Computed properties of LaAuS2 (Pmma)

The starting structure is a calculated one from the Alexandria database (agm003138041).

Our DFT code relaxed the cell in HSE06, with our DFT code's soft PAW datasets, plane waves to 420 eV, Gaussian smearing of 0.02 eV. That geometry also served for MS1 (VASP). A copy was also relaxed with r2SCAN (our DFT code) and the machine-learned potential PET-MAD-S 1.6.

Computing times, on virtual CPUs of a shared Intel Xeon server
Method | k-points | One run
HSE06 (our DFT code) | 4×4×4 | 59 s on 2 CPUs
HSE06 (VASP) | 3×3×3 | not given
r2SCAN (our DFT code) | 4×4×4 | 69 s on 1 CPU
MS1 (VASP) | 4×4×4 | not given
HISS (our DFT code) | 3×3×3 | 83 s on 1 CPU
PET-MAD-S 1.6 | n/a | under 1 s on 1 CPU
One run is the wall time to compute the 8-atom cell from scratch, at fixed geometry with those k-points, plus any analysis of its bands, orbitals and charges, which differs between methods. Semilocal runs correct the energies, forces and stresses of HSE06 (VASP) and HISS (our DFT code) for a coarse k-mesh, and a single run's time leaves them out.

The formation energy's elemental references include the S8 molecule. MS1 is a meta-GGA “made simple”, with one fitted parameter. MS1 typically makes a semiconductor's gap 0.6 eV too narrow.

Property | Method and value
Band gap (eV) | HSE06 gives 0.71, r2SCAN gives 0.28, MS1 gives 0.24
Formation energy (eV/atom) | HSE06 gives −1.470, r2SCAN gives −1.537, PET-MAD-S 1.6 gives −1.554
Volume per atom (Å³) | HSE06 gives 25.45, r2SCAN gives 25.46, PET-MAD-S 1.6 gives 25.30
Bulk modulus (GPa) | PET-MAD-S 1.6 gives 52
Shear modulus (GPa) | PET-MAD-S 1.6 gives 27
Debye temperature from elasticity (K) | PET-MAD-S 1.6 gives 229
Highest TO phonon at Γ (cm⁻¹) | PET-MAD-S 1.6 gives 336

In HSE06 the gap is indirect.

At 0 K, PBEsol in our DFT code finds no imaginary vibration at the zone centre.

data_LaAuS2
_symmetry_space_group_name_H-M 'Pmma'
_symmetry_Int_Tables_number 51
_cell_length_a 5.961
_cell_length_b 5.855
_cell_length_c 5.834
_cell_angle_alpha 90
_cell_angle_beta 90
_cell_angle_gamma 90
loop_
_atom_site_label
_atom_site_fract_x
_atom_site_fract_y
_atom_site_fract_z
S1 0.25 0 0.2499
S2 0.25 0.5 0.6927
La1 0.75 0 0.2499
Au1 0 0.5 0

La has 6 S at 2.92 to 2.98 Å.